Relaxed structures: InGaNAs

The amount of S in InGaNAs was varied, by putting it in place of one As atom in cells of 36 and 16 atoms. In each cell the atoms and the lattice relaxed.

S substituting for As in InGaNAs (P3m1), 11.1% S, relaxed in PBE (VASP):
{"group": "R3m", "cell": {"a": 11.166, "c": 19.715}, "sites": [["As", "3a", 0, 0, 0.0518], ["As", "3a", 0, 0, 0.3851], ["As", "18c", 0.0037, 0.3346, 0.7173], ["Ga", "3a", 0, 0, 0.181], ["Ga", "3a", 0, 0, 0.5133], ["Ga", "3a", 0, 0, 0.8446], ["Ga", "18c", 0.001, 0.3338, 0.8461], ["In", "9b", 0.2186, 0.1093, 0.9778], ["In", "9b", 0.2216, 0.4432, 0.3152], ["In", "9b", 0.2217, 0.4434, 0.9814], ["N", "9b", 0.2185, 0.1092, 0.867], ["N", "9b", 0.2192, 0.1096, 0.5378], ["N", "9b", 0.2213, 0.1106, 0.2037], ["S", "3a", 0, 0, 0.7159]]}

S substituting for As in InGaNAs (P3m1), 25% S, relaxed in PBE (VASP):
{"group": "P3m1", "cell": {"a": 7.501, "c": 6.482}, "sites": [["As", "3d", 0.5016, 0.0032, 0.8502], ["Ga", "1a", 0, 0, 0.4591], ["Ga", "3d", 0.5025, 0.0051, 0.4637], ["In", "1c", "2/3", "1/3", 0.06], ["In", "3d", 0.1674, 0.3349, 0.0537], ["N", "1c", "2/3", "1/3", 0.3947], ["N", "3d", 0.1618, 0.3236, 0.3911], ["S", "1a", 0, 0, 0.8501]]}
